Relaxed structures: Ru

A uniaxial stress strained pure Ru along [11-20]. Positive strain is tensile. The atoms and the rest of the lattice relaxed, so that the only stress is the imposed one.

Ru (P63/mmc), relaxed in OFR2 (VASP):
{"group": "P6_3/mmc", "cell": {"a": 2.698, "c": 4.25}, "sites": [["Ru", "2c", "1/3", "2/3", 0.25]]}

Ru (P63/mmc), relaxed in LAK (VASP):
{"group": "P6_3/mmc", "cell": {"a": 2.743, "c": 4.314}, "sites": [["Ru", "2c", "1/3", "2/3", 0.25]]}

Ru (P63/mmc), -1.5% uniaxial strain along [11-20], relaxed in r2SCAN (VASP):
{"group": "Cmcm", "cell": {"a": 2.668, "b": 4.711, "c": 4.276}, "sites": [["Ru", "4c", 0, 0.3339, 0.25]]}

Ru (P63/mmc), -1.5% uniaxial strain along [11-20], relaxed in PBEsol (VASP):
{"group": "Cmcm", "cell": {"a": 2.652, "b": 4.682, "c": 4.254}, "sites": [["Ru", "4c", 0, 0.334, 0.25]]}

Ru (P63/mmc), -1.5% uniaxial strain along [11-20], relaxed in LDA (GPAW):
{"group": "Cmcm", "cell": {"a": 2.631, "b": 4.646, "c": 4.22}, "sites": [["Ru", "4c", 0, 0.334, 0.25]]}

Ru (P63/mmc), -1.5% uniaxial strain along [11-20], relaxed in OFR2 (VASP):
{"group": "Cmcm", "cell": {"a": 2.657, "b": 4.692, "c": 4.262}, "sites": [["Ru", "4c", 0, 0.334, 0.25]]}

Ru (P63/mmc), -1.5% uniaxial strain along [11-20], relaxed in LAK (VASP):
{"group": "Cmcm", "cell": {"a": 2.702, "b": 4.771, "c": 4.326}, "sites": [["Ru", "4c", 0, 0.3342, 0.25]]}

Ru (P63/mmc), -1.5% uniaxial strain along [11-20], relaxed in WC (SIESTA):
{"group": "Cmcm", "cell": {"a": 2.662, "b": 4.701, "c": 4.275}, "sites": [["Ru", "4c", 0, 0.3341, 0.25]]}

Ru (P63/mmc), -0.75% uniaxial strain along [11-20], relaxed in r2SCAN (VASP):
{"group": "Cmcm", "cell": {"a": 2.688, "b": 4.701, "c": 4.269}, "sites": [["Ru", "4c", 0, 0.3336, 0.25]]}

Ru (P63/mmc), -0.75% uniaxial strain along [11-20], relaxed in PBEsol (VASP):
{"group": "Cmcm", "cell": {"a": 2.672, "b": 4.672, "c": 4.248}, "sites": [["Ru", "4c", 0, 0.3337, 0.25]]}

Ru (P63/mmc), -0.75% uniaxial strain along [11-20], relaxed in LDA (GPAW):
{"group": "Cmcm", "cell": {"a": 2.651, "b": 4.637, "c": 4.214}, "sites": [["Ru", "4c", 0, 0.3337, 0.25]]}

Ru (P63/mmc), -0.75% uniaxial strain along [11-20], relaxed in OFR2 (VASP):
{"group": "Cmcm", "cell": {"a": 2.678, "b": 4.682, "c": 4.255}, "sites": [["Ru", "4c", 0, 0.3337, 0.25]]}

Ru (P63/mmc), -0.75% uniaxial strain along [11-20], relaxed in LAK (VASP):
{"group": "Cmcm", "cell": {"a": 2.722, "b": 4.761, "c": 4.32}, "sites": [["Ru", "4c", 0, 0.3338, 0.25]]}

Ru (P63/mmc), -0.75% uniaxial strain along [11-20], relaxed in WC (SIESTA):
{"group": "Cmcm", "cell": {"a": 2.682, "b": 4.691, "c": 4.269}, "sites": [["Ru", "4c", 0, 0.3337, 0.25]]}

Ru (P63/mmc), +0.75% uniaxial strain along [11-20], relaxed in r2SCAN (VASP):
{"group": "Cmcm", "cell": {"a": 2.729, "b": 4.682, "c": 4.258}, "sites": [["Ru", "4c", 0, 0.333, 0.75]]}

Ru (P63/mmc), +0.75% uniaxial strain along [11-20], relaxed in PBEsol (VASP):
{"group": "Cmcm", "cell": {"a": 2.712, "b": 4.653, "c": 4.237}, "sites": [["Ru", "4c", 0, 0.333, 0.75]]}

Ru (P63/mmc), +0.75% uniaxial strain along [11-20], relaxed in LDA (GPAW):
{"group": "Cmcm", "cell": {"a": 2.691, "b": 4.618, "c": 4.202}, "sites": [["Ru", "4c", 0, 0.333, 0.75]]}

Ru (P63/mmc), +0.75% uniaxial strain along [11-20], relaxed in OFR2 (VASP):
{"group": "Cmcm", "cell": {"a": 2.718, "b": 4.663, "c": 4.244}, "sites": [["Ru", "4c", 0, 0.333, 0.75]]}

Ru (P63/mmc), +0.75% uniaxial strain along [11-20], relaxed in LAK (VASP):
{"group": "Cmcm", "cell": {"a": 2.764, "b": 4.741, "c": 4.308}, "sites": [["Ru", "4c", 0, 0.3328, 0.75]]}

Ru (P63/mmc), +0.75% uniaxial strain along [11-20], relaxed in WC (SIESTA):
{"group": "Cmcm", "cell": {"a": 2.723, "b": 4.672, "c": 4.256}, "sites": [["Ru", "4c", 0, 0.333, 0.75]]}

Ru (P63/mmc), +1.5% uniaxial strain along [11-20], relaxed in r2SCAN (VASP):
{"group": "Cmcm", "cell": {"a": 2.749, "b": 4.672, "c": 4.252}, "sites": [["Ru", "4c", 0, 0.3327, 0.75]]}

Ru (P63/mmc), +1.5% uniaxial strain along [11-20], relaxed in PBEsol (VASP):
{"group": "Cmcm", "cell": {"a": 2.732, "b": 4.643, "c": 4.231}, "sites": [["Ru", "4c", 0, 0.3327, 0.75]]}

Ru (P63/mmc), +1.5% uniaxial strain along [11-20], relaxed in LDA (GPAW):
{"group": "Cmcm", "cell": {"a": 2.711, "b": 4.608, "c": 4.197}, "sites": [["Ru", "4c", 0, 0.3327, 0.75]]}

Ru (P63/mmc), +1.5% uniaxial strain along [11-20], relaxed in OFR2 (VASP):
{"group": "Cmcm", "cell": {"a": 2.738, "b": 4.653, "c": 4.238}, "sites": [["Ru", "4c", 0, 0.3326, 0.75]]}

Ru (P63/mmc), +1.5% uniaxial strain along [11-20], relaxed in LAK (VASP):
{"group": "Cmcm", "cell": {"a": 2.784, "b": 4.731, "c": 4.302}, "sites": [["Ru", "4c", 0, 0.3324, 0.75]]}

Ru (P63/mmc), +1.5% uniaxial strain along [11-20], relaxed in WC (SIESTA):
{"group": "Cmcm", "cell": {"a": 2.743, "b": 4.662, "c": 4.25}, "sites": [["Ru", "4c", 0, 0.3325, 0.75]]}

Ru (P63/mmc), +1.5% uniaxial strain along [11-20], other dimensions held, relaxed in r2SCAN (VASP):
{"group": "Cmcm", "cell": {"a": 2.749, "b": 4.691, "c": 4.264}, "sites": [["Ru", "4c", 0, 0.3328, 0.75]]}

Ru (P63/mmc), +1.5% uniaxial strain along [11-20], other dimensions held, relaxed in PBEsol (VASP):
{"group": "Cmcm", "cell": {"a": 2.732, "b": 4.663, "c": 4.243}, "sites": [["Ru", "4c", 0, 0.3328, 0.75]]}

Ru (P63/mmc), +1.5% uniaxial strain along [11-20], other dimensions held, relaxed in LDA (GPAW):
{"group": "Cmcm", "cell": {"a": 2.711, "b": 4.627, "c": 4.208}, "sites": [["Ru", "4c", 0, 0.3328, 0.75]]}

Ru (P63/mmc), +1.5% uniaxial strain along [11-20], other dimensions held, relaxed in OFR2 (VASP):
{"group": "Cmcm", "cell": {"a": 2.738, "b": 4.673, "c": 4.249}, "sites": [["Ru", "4c", 0, 0.3328, 0.75]]}

Ru (P63/mmc), +1.5% uniaxial strain along [11-20], other dimensions held, relaxed in LAK (VASP):
{"group": "Cmcm", "cell": {"a": 2.784, "b": 4.751, "c": 4.314}, "sites": [["Ru", "4c", 0, 0.3326, 0.75]]}

Ru (P63/mmc), +1.5% uniaxial strain along [11-20], other dimensions held, relaxed in WC (SIESTA):
{"group": "Cmcm", "cell": {"a": 2.743, "b": 4.681, "c": 4.263}, "sites": [["Ru", "4c", 0, 0.3328, 0.75]]}
